Tetragonal Zr2Ag3 from first principles

The starting structure is a calculated one, made by putting other elements into a structure from the Materials Project or the Crystallography Open Database and relaxing it with the learned potential PET-OMat.

How was it computed?
Our DFT code relaxed the cell in r2SCAN, with our DFT code's soft PAW datasets, plane waves to 500 eV, Gaussian smearing of 0.1 eV. That geometry also served for the hybrid HSE06 (our DFT code). A copy was also relaxed with PBEsol (our DFT code).

Computing times, on virtual CPUs of a shared AMD EPYC server
Method | k-points | One run
r2SCAN (our DFT code) | 9×9×2 | 52 s on 1 CPU
r2SCAN (VASP) | 9×9×2 | not given
PBEsol (our DFT code) | 9×9×2 | 45 s on 1 CPU
mBEEF (VASP) | 9×9×2 | not given
r2SCAN+D3(BJ)-ATM (our DFT code) | 9×9×2 | 39 s on 1 CPU
HSE06 (our DFT code) | 9×9×2 | 71 s on 6 CPUs
One run is the wall time to compute the 10-atom cell from scratch, at fixed geometry with those k-points, plus any analysis of its bands, orbitals and charges, which differs between methods.

HSE06 tends to make a metal's bands too wide and its moments too large, so a GGA is often nearer to measurement. The density of states is a broadened average over interpolated bands, and can be 20% or more from the value at the Fermi level itself.

What does the calculation predict?
Property | Method and value
Formation energy (eV/atom) | r2SCAN gives −0.080, PBEsol gives −0.124
Volume per atom (Å³) | r2SCAN gives 19.32, PBEsol gives 18.74
Bulk modulus (GPa) | PBEsol gives 127
Density of states at E_F (states/eV per atom) | r2SCAN gives 0.60, HSE06 gives 0.50, PBEsol gives 0.63
Shear modulus (GPa) | PBEsol gives 42
Highest phonon at Γ (cm⁻¹) | PBEsol gives 219

It has no band gap in r2SCAN, and the states at the Fermi level are mainly Zr d. It has none in HSE06 either. The force field EAM has no result, as it relaxes the parent to another structure.

What is known of its stability?
At 0 K, PBEsol finds no imaginary vibration at the zone centre.

Where are the atoms?
The crystal is tetragonal, P4/nmm (No. 129, origin choice 1), with a = 3.515 Å, c = 15.637 Å. Its sites are Zr 2c (1/2, 0, 0.0603), 2c (0, 1/2, 0.3537); Ag 2c (1/2, 0, 0.2542), 2c (1/2, 0, 0.4552), 2c (0, 1/2, 0.1617).